Crystal record: MgCdY6In4 (P4/mmm)

MgCdY6In4 was built from MgY3Ga2 (P4/mmm) by replacing Ga by Al, then making a 1 + 1 superlattice of Mg and Cd (001) planes, then replacing Al by In.

The geometry is from PBEsol (our DFT code, 420 eV cutoff) under symmetry constraints. Single-point runs followed with MS-PBEl (VASP). Values from the hybrid HSE06 (our DFT code) and the machine-learned potential MACE-MPA-0 follow a separate relaxation.

Computing times, on virtual CPUs of a shared AMD EPYC server
Method | k-points | One run
PBEsol (our DFT code) | 9×9×2 | 71 s on 1 CPU
MS-PBEl (VASP) | 9×9×2 | not given
r2SCAN (our DFT code) | 9×9×2 | 89 s on 1 CPU
HSE06 (our DFT code) | 9×9×2 | 4.1 min on 8 CPUs
HSE12 (our DFT code) | 9×9×2 | 3.4 min on 12 CPUs
MACE-MPA-0 | n/a | under 1 s on 1 CPU
One run is the wall time to compute the 12-atom cell from scratch, at fixed geometry with those k-points, plus any analysis of its bands, orbitals and charges, which differs between methods.

HSE06 tends to make a metal's bands too wide and its moments too large, so a GGA is often nearer to measurement. MS-PBEl is a meta-GGA “made simple”, meant for molecules on metals. The density of states is a broadened average over interpolated bands, and can be 20% or more from the value at the Fermi level itself.

Property | PBEsol | HSE06 | MACE-MPA-0 | MS-PBEl
Formation energy (eV/atom) | −0.466 | −0.514 | −0.431 | n/a
Volume per atom (Å³) | 25.52 | 26.50 | 26.86 | n/a
Bulk modulus (GPa) | 61 | n/a | 56 | n/a
Density of states within 0.4 eV of E_F (states/eV per atom) | 0.67 | 0.48 | n/a | 0.61
Shear modulus (GPa) | 30 | n/a | 24 | n/a
Debye temperature from elasticity (K) | 248 | n/a | 226 | n/a
Highest phonon at Γ (cm⁻¹) | 232 | n/a | 215 | n/a

It has no band gap in PBEsol, and the states at the Fermi level are mainly Y d. It has none in HSE06 or HSE12 either.

At 0 K, PBEsol finds no imaginary vibration at the zone centre.

The crystal is tetragonal (P4/mmm). Its primitive cell in POSCAR format:
MgCdY6In4
1.0
3.6855 0 0
0 3.6855 0
0 0 22.5487
Cd Mg In Y
1 1 4 6
Direct
0.5 0.5 0.25
0.5 0.5 0.75
0.5 0.5 0.0859
0.5 0.5 0.5856
0.5 0.5 0.4141
0.5 0.5 0.9144
0 0 0.0006
0 0 0.4994
0 0 0.1688
0 0 0.6672
0 0 0.3312
0 0 0.8328